Relaxed structures: CuSbS2

In CuSbS2, one Cu atom in 8 was replaced by Mn or Pb. All runs used one cell of 32 atoms, in which the atoms and the lattice relaxed.

Mn substituting for Cu in CuSbS2 (Pnma), 1 in 8, spin-polarized, relaxed in r2SCAN:
32
Lattice="-6.0604 3.9005 0.0019 6.0604 3.9005 -0.0019 0.0059 -3.9005 -14.5667" pbc="T T T"
Sb -1.384 -1.021 -13.621
Sb -1.384 2.971 -13.621
S -3.747 -0.977 -13.079
S 2.313 -0.973 -13.081
Cu -4.478 0.975 -12.093
S -0.664 0.975 -12.109
Cu 1.626 0.975 -12.07
S 5.348 0.975 -12.018
S -3.812 0.975 -9.87
S 2.287 0.975 -9.858
Cu 4.581 0.975 -9.862
Mn -1.383 0.975 -9.83
S -0.718 -1.048 -8.74
S -0.718 2.998 -8.74
Sb 1.686 -0.961 -8.267
Sb 1.686 2.911 -8.267
Sb -1.681 0.975 -6.173
Sb -1.677 4.876 -6.176
S 0.733 0.975 -5.819
S 0.727 4.876 -5.796
Cu -4.607 2.926 -4.772
Cu 1.454 2.925 -4.774
S -2.319 2.922 -4.642
S 3.742 2.929 -4.644
S -5.339 2.934 -2.594
S 0.721 2.917 -2.596
Cu -1.565 2.923 -2.475
Cu 4.496 2.928 -2.477
S -2.291 4.876 -1.459
S 3.751 4.876 -1.459
Sb 1.368 0.975 -1.037
Sb 1.342 4.876 -1.046

Mn substituting for Cu in CuSbS2 (Pnma), 1 in 8, spin-polarized, relaxed in PBEsol:
32
Lattice="-6.0512 3.7636 -0.0265 6.0512 3.7636 0.0265 -0.0624 -3.7636 -14.1373" pbc="T T T"
Sb -1.437 -0.956 -13.338
Sb -1.437 2.838 -13.338
S -3.856 -0.955 -12.803
S 2.195 -0.927 -12.776
Cu -4.601 0.941 -11.779
Cu 1.457 0.941 -11.68
S -0.801 0.941 -11.646
S 5.248 0.941 -11.624
S -3.871 0.941 -9.636
S 2.232 0.941 -9.561
Cu 4.497 0.941 -9.507
Mn -1.572 0.941 -9.425
S -0.812 -0.98 -8.39
S -0.812 2.862 -8.39
Sb 1.71 -0.945 -7.86
Sb 1.71 2.827 -7.86
Sb -1.707 0.941 -6.215
Sb -1.714 4.705 -6.225
S 0.781 0.941 -5.768
S 0.751 4.705 -5.711
Cu -4.547 2.824 -4.678
Cu 1.505 2.821 -4.651
S -2.293 2.825 -4.538
S 3.758 2.82 -4.511
S -5.314 2.823 -2.551
S 0.737 2.822 -2.524
Cu -1.515 2.826 -2.423
Cu 4.536 2.819 -2.397
S -2.279 4.705 -1.364
S 3.781 4.705 -1.333
Sb 1.335 0.941 -0.85
Sb 1.335 4.705 -0.843

Mn substituting for Cu in CuSbS2 (Pnma), 1 in 8, spin-polarized, relaxed in r2SCAN+rVV10:
32
Lattice="-6.022 3.878 0.0042 6.022 3.878 -0.0042 0.0113 -3.878 -14.3851" pbc="T T T"
Sb -1.354 -1.013 -13.49
Sb -1.354 2.952 -13.49
S -3.724 -0.972 -12.946
S 2.298 -0.967 -12.95
S -0.665 0.97 -11.954
Cu -4.445 0.97 -11.946
Cu 1.616 0.97 -11.925
S 5.315 0.97 -11.875
S -3.789 0.97 -9.743
Mn -1.38 0.97 -9.685
S 2.275 0.97 -9.732
Cu 4.557 0.97 -9.734
S -0.714 -1.044 -8.6
S -0.714 2.983 -8.6
Sb 1.703 -0.955 -8.127
Sb 1.703 2.894 -8.127
Sb -1.689 0.97 -6.136
Sb -1.684 4.848 -6.144
S 0.729 0.97 -5.771
S 0.725 4.848 -5.748
Cu -4.578 2.91 -4.721
Cu 1.444 2.907 -4.725
S -2.299 2.909 -4.592
S 3.723 2.908 -4.597
S -5.297 2.915 -2.552
S 0.725 2.903 -2.557
Cu -1.55 2.909 -2.44
Cu 4.472 2.908 -2.445
S -2.275 4.848 -1.417
S 3.734 4.848 -1.424
Sb 1.344 0.97 -0.981
Sb 1.326 4.848 -0.985
